Relaxed structures: LaZrSi

In LaZrSi, a fraction x of the Zr atoms was replaced by Ti. Every composition used one cell of 12 atoms with 4 of these sites, and the atoms and the lattice relaxed.

LaZrSi (P4/nmm), relaxed in PBEsol (VASP):
{"group": "P4/nmm", "origin": 2, "cell": {"a": 4.249, "c": 7.961}, "sites": [["La", "2c", 0.25, 0.25, 0.6416], ["Si", "2c", 0.25, 0.25, 0.2321], ["Zr", "2a", 0.25, 0.75, 0]]}

LaZrSi (P4/nmm), relaxed in SCAN+rVV10 (VASP):
{"group": "P4/nmm", "origin": 2, "cell": {"a": 4.305, "c": 8.035}, "sites": [["La", "2c", 0.25, 0.25, 0.6443], ["Si", "2c", 0.25, 0.25, 0.2311], ["Zr", "2a", 0.25, 0.75, 0]]}

La4Zr3TiSi4 (I-42m), relaxed in PBEsol (VASP):
{"group": "I-42m", "cell": {"a": 5.952, "c": 15.843}, "sites": [["La", "8i", 0.2487, 0.2487, 0.3212], ["Si", "8i", 0.2428, 0.2428, 0.1139], ["Ti", "2a", 0, 0, 0], ["Zr", "2b", 0, 0, 0.5], ["Zr", "4c", 0, 0.5, 0]]}

La4Zr3TiSi4 (I-42m), relaxed in SCAN+rVV10 (VASP):
{"group": "I-42m", "cell": {"a": 6.036, "c": 15.964}, "sites": [["La", "8i", 0.2498, 0.2498, 0.8224], ["Si", "8i", 0.2433, 0.2433, 0.1131], ["Ti", "2a", 0, 0, 0], ["Zr", "2b", 0, 0, 0.5], ["Zr", "4c", 0, 0.5, 0]]}

La2ZrTiSi2 (P-4m2), relaxed in PBEsol (VASP):
{"group": "P-4m2", "cell": {"a": 4.169, "c": 7.884}, "sites": [["La", "2g", 0, 0.5, 0.3566], ["Si", "2g", 0, 0.5, 0.7762], ["Ti", "1a", 0, 0, 0], ["Zr", "1b", 0.5, 0.5, 0]]}

La2ZrTiSi2 (P-4m2), relaxed in SCAN+rVV10 (VASP):
{"group": "P-4m2", "cell": {"a": 4.224, "c": 7.947}, "sites": [["La", "2g", 0, 0.5, 0.354], ["Si", "2g", 0, 0.5, 0.7781], ["Ti", "1a", 0, 0, 0], ["Zr", "1b", 0.5, 0.5, 0]]}

La4ZrTi3Si4 (I-42m), relaxed in PBEsol (VASP):
{"group": "I-42m", "cell": {"a": 5.844, "c": 15.646}, "sites": [["La", "8i", 0.249, 0.249, 0.6776], ["Si", "8i", 0.2425, 0.2425, 0.8909], ["Ti", "2a", 0, 0, 0], ["Ti", "4c", 0, 0.5, 0], ["Zr", "2b", 0, 0, 0.5]]}

La4ZrTi3Si4 (I-42m), relaxed in SCAN+rVV10 (VASP):
{"group": "I-42m", "cell": {"a": 5.92, "c": 15.768}, "sites": [["La", "8i", 0.25, 0.25, 0.6765], ["Si", "8i", 0.2427, 0.2427, 0.8918], ["Ti", "2a", 0, 0, 0], ["Ti", "4c", 0, 0.5, 0], ["Zr", "2b", 0, 0, 0.5]]}

LaTiSi (P4/nmm), relaxed in r2SCAN (VASP):
{"group": "P4/nmm", "origin": 2, "cell": {"a": 4.161, "c": 7.882}, "sites": [["La", "2c", 0.25, 0.25, 0.6501], ["Si", "2c", 0.25, 0.25, 0.2102], ["Ti", "2a", 0.25, 0.75, 0]]}

LaTiSi (P4/nmm), relaxed in PBEsol (VASP):
{"group": "P4/nmm", "origin": 2, "cell": {"a": 4.094, "c": 7.767}, "sites": [["La", "2c", 0.25, 0.25, 0.6464], ["Si", "2c", 0.25, 0.25, 0.2132], ["Ti", "2a", 0.25, 0.75, 0]]}

LaTiSi (P4/nmm), relaxed in SCAN+rVV10 (VASP):
{"group": "P4/nmm", "origin": 2, "cell": {"a": 4.141, "c": 7.861}, "sites": [["La", "2c", 0.25, 0.25, 0.6488], ["Si", "2c", 0.25, 0.25, 0.2105], ["Ti", "2a", 0.25, 0.75, 0]]}
